Relaxed structures: CoCuAl2

In CoCuAl2, every Cu atom was replaced by Ru or Ag. Each began in the structure of CoCuAl2, and the atoms and the lattice relaxed within its symmetry.

CoAgAl2 (P4/mmm), held on the lattice of CoCuAl2, spin-polarized, relaxed in PBEsol:
{"group": "P4/mmm", "cell": {"a": 2.838, "c": 5.979}, "sites": [["Ag", "1b", 0, 0, 0.5], ["Al", "2h", 0.5, 0.5, 0.2166], ["Co", "1a", 0, 0, 0]]}
